Relaxed structures: InGa3S4

In InGa3S4, one Ga atom in 12 (site 1 of 3) was replaced by Zn or Sn. All runs used one cell of 32 atoms, in which the atoms and the lattice relaxed.

InGa3S4 (R3m), relaxed in r2SCAN+D3(BJ):
{"group": "R3m", "cell": {"a": 3.654, "c": 47.206}, "sites": [["Ga", "3a", 0, 0, 0.0296], ["Ga", "3a", 0, 0, 0.4738], ["Ga", "3a", 0, 0, 0.5253], ["In", "3a", 0, 0, 0.9742], ["S", "3a", 0, 0, 0.1185], ["S", "3a", 0, 0, 0.3849], ["S", "3a", 0, 0, 0.6134], ["S", "3a", 0, 0, 0.8804]]}

InGa3S4 (R3m), relaxed in rVV10:
{"group": "R3m", "cell": {"a": 3.73, "c": 47.113}, "sites": [["Ga", "3a", 0, 0, 0.03], ["Ga", "3a", 0, 0, 0.4733], ["Ga", "3a", 0, 0, 0.5258], ["In", "3a", 0, 0, 0.9736], ["S", "3a", 0, 0, 0.1177], ["S", "3a", 0, 0, 0.3858], ["S", "3a", 0, 0, 0.6125], ["S", "3a", 0, 0, 0.8813]]}

InGa3S4 (R3m), relaxed in HSE06+D3(BJ):
{"group": "R3m", "cell": {"a": 3.628, "c": 46.237}, "sites": [["Ga", "3a", 0, 0, 0.03], ["Ga", "3a", 0, 0, 0.4733], ["Ga", "3a", 0, 0, 0.5259], ["In", "3a", 0, 0, 0.9736], ["S", "3a", 0, 0, 0.1175], ["S", "3a", 0, 0, 0.3857], ["S", "3a", 0, 0, 0.6124], ["S", "3a", 0, 0, 0.8815]]}

Zn substituting for Ga (site 1 of 3) in InGa3S4 (R3m), 1 in 12, relaxed in r2SCAN+D3(BJ):
{"group": "R3m", "cell": {"a": 7.346, "c": 46.384}, "sites": [["Ga", "3a", 0, 0, 0.5299], ["Ga", "3a", 0, 0, 0.9751], ["Ga", "9b", 0, 0.5, 0.5298], ["Ga", "9b", 0.0008, 0.5004, 0.9736], ["Ga", "9b", 0.1686, 0.3372, 0.3594], ["In", "3a", 0, 0, 0.4735], ["In", "9b", 0.1667, 0.3334, 0.8067], ["S", "3a", 0, 0, 0.1125], ["S", "3a", 0, 0, 0.38], ["S", "3a", 0, 0, 0.6183], ["S", "3a", 0, 0, 0.8852], ["S", "9b", 0.0001, 0.5001, 0.1125], ["S", "9b", 0.0002, 0.5001, 0.8853], ["S", "9b", 0.0004, 0.5002, 0.6185], ["S", "9b", 0.0038, 0.5019, 0.3802], ["Zn", "3a", 0, 0, 0.0277]]}

Zn substituting for Ga (site 1 of 3) in InGa3S4 (R3m), 1 in 12, relaxed in rVV10:
{"group": "R3m", "cell": {"a": 7.495, "c": 46.437}, "sites": [["Ga", "3a", 0, 0, 0.0249], ["Ga", "3a", 0, 0, 0.4697], ["Ga", "9b", 0.004, 0.502, 0.9736], ["Ga", "9b", 0.1667, 0.3334, 0.8031], ["Ga", "9b", 0.1675, 0.335, 0.3604], ["In", "3a", 0, 0, 0.527], ["In", "9b", 0, 0.5, 0.5271], ["S", "3a", 0, 0, 0.1139], ["S", "3a", 0, 0, 0.3824], ["S", "3a", 0, 0, 0.6192], ["S", "3a", 0, 0, 0.8883], ["S", "9b", 0.1667, 0.3335, 0.2216], ["S", "9b", 0.1668, 0.3336, 0.4472], ["S", "9b", 0.1668, 0.3336, 0.7158], ["S", "9b", 0.1688, 0.3375, 0.9523], ["Zn", "3a", 0, 0, 0.9715]]}

Sn substituting for Ga (site 1 of 3) in InGa3S4 (R3m), 1 in 12, spin-polarized, relaxed in r2SCAN+D3(BJ):
{"group": "R3m", "cell": {"a": 7.379, "c": 47.223}, "sites": [["Ga", "3a", 0, 0, 0.5297], ["Ga", "3a", 0, 0, 0.9689], ["Ga", "9b", 0.1668, 0.3336, 0.3068], ["Ga", "9b", 0.167, 0.334, 0.863], ["Ga", "9b", 0.1678, 0.3355, 0.3586], ["In", "3a", 0, 0, 0.4745], ["In", "9b", 0.1667, 0.3334, 0.8076], ["S", "3a", 0, 0, 0.1138], ["S", "3a", 0, 0, 0.3797], ["S", "3a", 0, 0, 0.6186], ["S", "3a", 0, 0, 0.8846], ["S", "9b", 0.0007, 0.5003, 0.114], ["S", "9b", 0.0258, 0.5129, 0.3825], ["S", "9b", 0.1668, 0.3335, 0.218], ["S", "9b", 0.1722, 0.3445, 0.9508], ["Sn", "3a", 0, 0, 0.0261]]}

Sn substituting for Ga (site 1 of 3) in InGa3S4 (R3m), 1 in 12, spin-polarized, relaxed in rVV10:
{"group": "R3m", "cell": {"a": 7.547, "c": 47.171}, "sites": [["Ga", "3a", 0, 0, 0.5302], ["Ga", "3a", 0, 0, 0.9677], ["Ga", "9b", 0.1669, 0.3339, 0.3064], ["Ga", "9b", 0.167, 0.334, 0.8635], ["Ga", "9b", 0.1673, 0.3346, 0.3592], ["In", "3a", 0, 0, 0.4739], ["In", "9b", 0, 0.5, 0.4737], ["S", "3a", 0, 0, 0.113], ["S", "3a", 0, 0, 0.3808], ["S", "3a", 0, 0, 0.6179], ["S", "3a", 0, 0, 0.8854], ["S", "9b", 0.0008, 0.5004, 0.1132], ["S", "9b", 0.0238, 0.5119, 0.3834], ["S", "9b", 0.1669, 0.3338, 0.2188], ["S", "9b", 0.1729, 0.3458, 0.9501], ["Sn", "3a", 0, 0, 0.0265]]}
